Relaxed structures: BaPdZnAl

One point defect at a time was put into BaPdZnAl: Zn-on-Al antisite; Pd-on-Al antisite; Pd-on-Zn antisite. The perfect cell has 32 atoms. Its lattice was held, and the atoms relaxed.

BaPdZnAl (R3m), relaxed in r2SCAN:
{"group": "R3m", "cell": {"a": 4.387, "c": 17.913}, "sites": [["Al", "3a", 0, 0, 0.8085], ["Ba", "3a", 0, 0, 0.9999], ["Pd", "3a", 0, 0, 0.4925], ["Zn", "3a", 0, 0, 0.1899]]}

BaPdZnAl (R3m), relaxed in r2SCAN+SOC:
{"group": "R3m", "cell": {"a": 4.387, "c": 17.908}, "sites": [["Al", "3a", 0, 0, 0.1915], ["Ba", "3a", 0, 0, 0], ["Pd", "3a", 0, 0, 0.5077], ["Zn", "3a", 0, 0, 0.81]]}

A neutral Zn-on-Al antisite in BaPdZnAl (R3m), 32-atom cell, relaxed in r2SCAN:
{"group": "R3m", "cell": {"a": 8.774, "c": 35.826}, "sites": [["Al", "3a", 0, 0, 0.4036], ["Al", "9b", 0.1669, 0.3338, 0.7377], ["Al", "9b", 0.1672, 0.3345, 0.237], ["Ba", "3a", 0, 0, 0.4993], ["Ba", "3a", 0, 0, 0.9979], ["Ba", "9b", 0.0014, 0.5007, 0.5006], ["Ba", "9b", 0.1672, 0.3343, 0.3332], ["Pd", "3a", 0, 0, 0.2412], ["Pd", "3a", 0, 0, 0.7472], ["Pd", "9b", 0.0044, 0.5022, 0.2485], ["Pd", "9b", 0.1668, 0.3337, 0.0795], ["Zn", "3a", 0, 0, 0.0945], ["Zn", "3a", 0, 0, 0.5958], ["Zn", "3a", 0, 0, 0.9047], ["Zn", "9b", 0, 0.5, 0.0953], ["Zn", "9b", 0.1667, 0.3334, 0.9278]]}

A neutral Zn-on-Al antisite in BaPdZnAl (R3m), 32-atom cell, relaxed in PBEsol:
{"group": "R3m", "cell": {"a": 8.709, "c": 35.089}, "sites": [["Al", "3a", 0, 0, 0.0971], ["Al", "9b", 0.0003, 0.5002, 0.0966], ["Al", "9b", 0.0011, 0.5005, 0.5972], ["Ba", "3a", 0, 0, 0.0007], ["Ba", "3a", 0, 0, 0.5021], ["Ba", "9b", 0.0005, 0.5002, 0.5004], ["Ba", "9b", 0.1677, 0.3355, 0.333], ["Pd", "3a", 0, 0, 0.2574], ["Pd", "3a", 0, 0, 0.7529], ["Pd", "9b", 0.0002, 0.5001, 0.7536], ["Pd", "9b", 0.1688, 0.3375, 0.5852], ["Zn", "3a", 0, 0, 0.4042], ["Zn", "3a", 0, 0, 0.5961], ["Zn", "3a", 0, 0, 0.9032], ["Zn", "9b", 0.1667, 0.3334, 0.7371], ["Zn", "9b", 0.167, 0.334, 0.238]]}

A neutral Zn-on-Al antisite in BaPdZnAl (R3m), 32-atom cell, relaxed in r2SCAN+SOC:
{"group": "R3m", "cell": {"a": 8.775, "c": 35.817}, "sites": [["Al", "3a", 0, 0, 0.0964], ["Al", "9b", 0.0004, 0.5002, 0.0956], ["Al", "9b", 0.0011, 0.5005, 0.5963], ["Ba", "3a", 0, 0, 0.0007], ["Ba", "3a", 0, 0, 0.5021], ["Ba", "9b", 0.0011, 0.5005, 0.5001], ["Ba", "9b", 0.1674, 0.3348, 0.3328], ["Pd", "3a", 0, 0, 0.2589], ["Pd", "3a", 0, 0, 0.7528], ["Pd", "9b", 0.0003, 0.5002, 0.7539], ["Pd", "9b", 0.1689, 0.3378, 0.5849], ["Zn", "3a", 0, 0, 0.4055], ["Zn", "3a", 0, 0, 0.5953], ["Zn", "3a", 0, 0, 0.9042], ["Zn", "9b", 0, 0.5, 0.9055], ["Zn", "9b", 0.1667, 0.3335, 0.7381]]}

A neutral Pd-on-Al antisite in BaPdZnAl (R3m), 32-atom cell, relaxed in r2SCAN:
{"group": "R3m", "cell": {"a": 8.774, "c": 35.826}, "sites": [["Al", "3a", 0, 0, 0.4039], ["Al", "9b", 0.1673, 0.3346, 0.2369], ["Al", "9b", 0.1676, 0.3351, 0.7377], ["Ba", "3a", 0, 0, 0.4994], ["Ba", "3a", 0, 0, 0.994], ["Ba", "9b", 0.0001, 0.5001, 0], ["Ba", "9b", 0.008, 0.504, 0.5016], ["Pd", "3a", 0, 0, 0.2429], ["Pd", "3a", 0, 0, 0.7455], ["Pd", "3a", 0, 0, 0.8994], ["Pd", "9b", 0.0124, 0.5062, 0.2505], ["Pd", "9b", 0.1671, 0.3342, 0.0798], ["Zn", "3a", 0, 0, 0.0939], ["Zn", "3a", 0, 0, 0.5986], ["Zn", "9b", 0.005, 0.5025, 0.5936], ["Zn", "9b", 0.1672, 0.3344, 0.4285]]}

A neutral Pd-on-Al antisite in BaPdZnAl (R3m), 32-atom cell, relaxed in PBEsol:
{"group": "R3m", "cell": {"a": 8.709, "c": 35.089}, "sites": [["Al", "3a", 0, 0, 0.0967], ["Al", "9b", 0.0002, 0.5001, 0.5973], ["Al", "9b", 0.0015, 0.5007, 0.0967], ["Ba", "3a", 0, 0, 0.0004], ["Ba", "3a", 0, 0, 0.5054], ["Ba", "9b", 0.1674, 0.3348, 0.8337], ["Ba", "9b", 0.1714, 0.3428, 0.3321], ["Pd", "3a", 0, 0, 0.2544], ["Pd", "3a", 0, 0, 0.6006], ["Pd", "3a", 0, 0, 0.7539], ["Pd", "9b", 0.0006, 0.5003, 0.7534], ["Pd", "9b", 0.1726, 0.3452, 0.5842], ["Zn", "3a", 0, 0, 0.4047], ["Zn", "3a", 0, 0, 0.9007], ["Zn", "9b", 0.0009, 0.5004, 0.4038], ["Zn", "9b", 0.1697, 0.3394, 0.2389]]}

A neutral Pd-on-Al antisite in BaPdZnAl (R3m), 32-atom cell, relaxed in r2SCAN+SOC:
{"group": "R3m", "cell": {"a": 8.775, "c": 35.817}, "sites": [["Al", "3a", 0, 0, 0.0961], ["Al", "9b", 0.0015, 0.5007, 0.5965], ["Al", "9b", 0.0018, 0.5009, 0.0956], ["Ba", "3a", 0, 0, 0.0006], ["Ba", "3a", 0, 0, 0.506], ["Ba", "9b", 0.1667, 0.3334, 0.8334], ["Ba", "9b", 0.1706, 0.3412, 0.3317], ["Pd", "3a", 0, 0, 0.2575], ["Pd", "3a", 0, 0, 0.6005], ["Pd", "3a", 0, 0, 0.7546], ["Pd", "9b", 0.0008, 0.5004, 0.7536], ["Pd", "9b", 0.1727, 0.3455, 0.5826], ["Zn", "3a", 0, 0, 0.4061], ["Zn", "3a", 0, 0, 0.9014], ["Zn", "9b", 0.0011, 0.5005, 0.4048], ["Zn", "9b", 0.1691, 0.3381, 0.2397]]}

A neutral Pd-on-Zn antisite in BaPdZnAl (R3m), 32-atom cell, relaxed in r2SCAN:
{"group": "R3m", "cell": {"a": 8.774, "c": 35.826}, "sites": [["Al", "3a", 0, 0, 0.4012], ["Al", "3a", 0, 0, 0.9062], ["Al", "9b", 0.1667, 0.3335, 0.2375], ["Al", "9b", 0.171, 0.3421, 0.7402], ["Ba", "3a", 0, 0, 0.0035], ["Ba", "3a", 0, 0, 0.4996], ["Ba", "9b", 0.1683, 0.3367, 0.8335], ["Ba", "9b", 0.1684, 0.3367, 0.3333], ["Pd", "3a", 0, 0, 0.0979], ["Pd", "3a", 0, 0, 0.2469], ["Pd", "3a", 0, 0, 0.7535], ["Pd", "9b", 0.0001, 0.5, 0.2465], ["Pd", "9b", 0.1723, 0.3447, 0.0722], ["Zn", "3a", 0, 0, 0.595], ["Zn", "9b", 0.0001, 0.5, 0.5953], ["Zn", "9b", 0.0013, 0.5007, 0.0947]]}

A neutral Pd-on-Zn antisite in BaPdZnAl (R3m), 32-atom cell, relaxed in PBEsol:
{"group": "R3m", "cell": {"a": 8.709, "c": 35.089}, "sites": [["Al", "3a", 0, 0, 0.0951], ["Al", "3a", 0, 0, 0.6], ["Al", "9b", 0.0004, 0.5002, 0.0967], ["Al", "9b", 0.0079, 0.504, 0.594], ["Ba", "3a", 0, 0, 0.5008], ["Ba", "3a", 0, 0, 0.9971], ["Ba", "9b", 0.0043, 0.5021, 0.5001], ["Ba", "9b", 0.0047, 0.5023, 0.0001], ["Pd", "3a", 0, 0, 0.2477], ["Pd", "3a", 0, 0, 0.7539], ["Pd", "3a", 0, 0, 0.9019], ["Pd", "9b", 0.0001, 0.5, 0.7534], ["Pd", "9b", 0.0109, 0.5055, 0.2602], ["Zn", "3a", 0, 0, 0.4041], ["Zn", "9b", 0.0003, 0.5002, 0.4035], ["Zn", "9b", 0.1674, 0.3349, 0.2375]]}

A neutral Pd-on-Zn antisite in BaPdZnAl (R3m), 32-atom cell, relaxed in r2SCAN+SOC:
{"group": "R3m", "cell": {"a": 8.775, "c": 35.817}, "sites": [["Al", "3a", 0, 0, 0.0938], ["Al", "3a", 0, 0, 0.5987], ["Al", "9b", 0.0002, 0.5001, 0.0958], ["Al", "9b", 0.0086, 0.5043, 0.5931], ["Ba", "3a", 0, 0, 0.5004], ["Ba", "3a", 0, 0, 0.9965], ["Ba", "9b", 0.0033, 0.5017, 0.4999], ["Ba", "9b", 0.0033, 0.5017, 0], ["Pd", "3a", 0, 0, 0.2464], ["Pd", "3a", 0, 0, 0.7534], ["Pd", "3a", 0, 0, 0.9021], ["Pd", "9b", 0.0113, 0.5056, 0.2612], ["Pd", "9b", 0.1667, 0.3334, 0.0869], ["Zn", "3a", 0, 0, 0.405], ["Zn", "9b", 0.0001, 0.5, 0.4047], ["Zn", "9b", 0.1674, 0.3348, 0.2386]]}
